Relaxed structures: GaAl7N8

The amount of C in GaAl7N8 was varied, by putting it in place of one N atom (site 2 of 8) in cells of 32 and 16 atoms. In each cell the atoms and the lattice relaxed.

C substituting for N (site 2 of 8) in GaAl7N8 (Pm), 6.25% C, spin-polarized, relaxed in PBEsol (VASP):
32
Lattice="0 6.2666 0 0.5888 0 -7.4017 -7.3784 3.1333 0.0215" pbc="T T T"
Al -3.755 7.833 -6.783
Al -3.789 4.7 -6.719
N 0.296 3.131 -6.376
N 0.296 6.269 -6.376
Al -0.762 1.567 -6.183
Al -0.749 4.7 -6.117
N -4.004 3.114 -5.712
N -4.004 6.285 -5.712
Ga -5.759 3.129 -4.897
Ga -5.759 6.271 -4.897
N -1.646 1.567 -4.5
N -1.664 4.7 -4.457
Al -2.722 3.125 -4.306
Al -2.722 6.275 -4.306
N -5.995 4.7 -3.797
N -6.043 7.833 -3.798
Al -0.35 1.567 -3.094
Al -0.382 4.7 -3.05
N -3.653 3.114 -2.655
N -3.653 6.286 -2.655
Al -4.677 4.7 -2.405
Al -4.722 7.833 -2.436
N -0.608 3.112 -2.043
N -0.608 6.288 -2.043
Al -2.338 3.1 -1.272
Al -2.338 6.3 -1.272
N -5.649 4.7 -0.757
N -5.65 7.833 -0.772
Al -6.717 3.13 -0.6
Al -6.717 6.269 -0.6
N -2.627 1.567 -0.19
C -2.648 4.7 -0.216

C substituting for N (site 2 of 8) in GaAl7N8 (Pm), 12.5% C, spin-polarized, relaxed in PBEsol (VASP):
16
Lattice="0 3.0947 0 -0.5854 0 7.4877 7.4633 0 -0.0115" pbc="T T T"
Al 2.999 1.547 0.631
N 7.214 0 1.056
Al 6.136 1.547 1.287
N 2.803 0 1.705
Ga 1.055 0 2.528
N 5.217 1.547 2.962
Al 4.116 0 3.089
N 0.787 1.547 3.647
Al 6.516 1.547 4.357
N 3.178 0 4.747
Al 2.108 1.547 5.028
N 6.271 0 5.405
Al 4.52 0 6.076
N 1.141 1.547 6.685
Al 0.055 0 6.867
C 4.208 1.547 7.329
